Computed properties of PrLaAl2Si2 (Imm2)

PrLaAl2Si2 was derived from NdLaAl2Si2 (Imm2; itself made from NdAlSi by substitution) by replacing Nd by Pr.

The geometry is from PBE (VASP, 500 eV cutoff) under symmetry constraints. Single-point runs followed with all-electron LDA (VWN) (FLEUR). Values from the machine-learned potential PET-OMat-S follow a separate relaxation.

Computing times, on virtual CPUs of a shared server
Method | k-points | One run
PBE (VASP) | 8×8×8 | not given
LDA (VWN) (FLEUR) | 8×8×8 | 44 min on 8 CPUs
PET-OMat-S | n/a | under 1 s on 1 CPU
One run is the wall time to compute the 6-atom cell from scratch, at fixed geometry with those k-points, plus any analysis of its bands, orbitals and charges, which differs between methods.

The density of states is a broadened average over interpolated bands, and can be 20% or more from the value at the Fermi level itself. PBE: Without U the 4f levels lie too near the Fermi level. LDA (VWN): The open 4f shell is treated as ordinary bands, which puts it at or too near the Fermi level, so gaps aren't realistic. The spins were started parallel, and another order may lie lower.

data_PrLaAl2Si2
_symmetry_space_group_name_H-M 'Imm2'
_symmetry_Int_Tables_number 44
_cell_length_a 4.275
_cell_length_b 4.277
_cell_length_c 14.711
_cell_angle_alpha 90
_cell_angle_beta 90
_cell_angle_gamma 90
loop_
_atom_site_label
_atom_site_fract_x
_atom_site_fract_y
_atom_site_fract_z
Al1 0 0 0.9587
Al2 0.5 0 0.2076
Si1 0.5 0 0.0424
Si2 0 0 0.7915
La1 0 0 0.3751
Pr1 0 0.5 0.1247

At 0 K, PET-OMat-S finds no imaginary vibration in a supercell of 24 atoms.

Property | PBE | PET-OMat-S | LDA (VWN)
Formation energy (eV/atom) | −0.671 | −0.660 | n/a
Spin moment per atom (μB) | 0.39 | n/a | 0.38
Volume per atom (Å³) | 22.41 | 22.54 | n/a
Bulk modulus (GPa) | n/a | 80 | n/a
Density of states at E_F (states/eV per atom) | 1.20 | n/a | 2.41

It has no band gap in PBE, and the states at the Fermi level are mainly Pr f.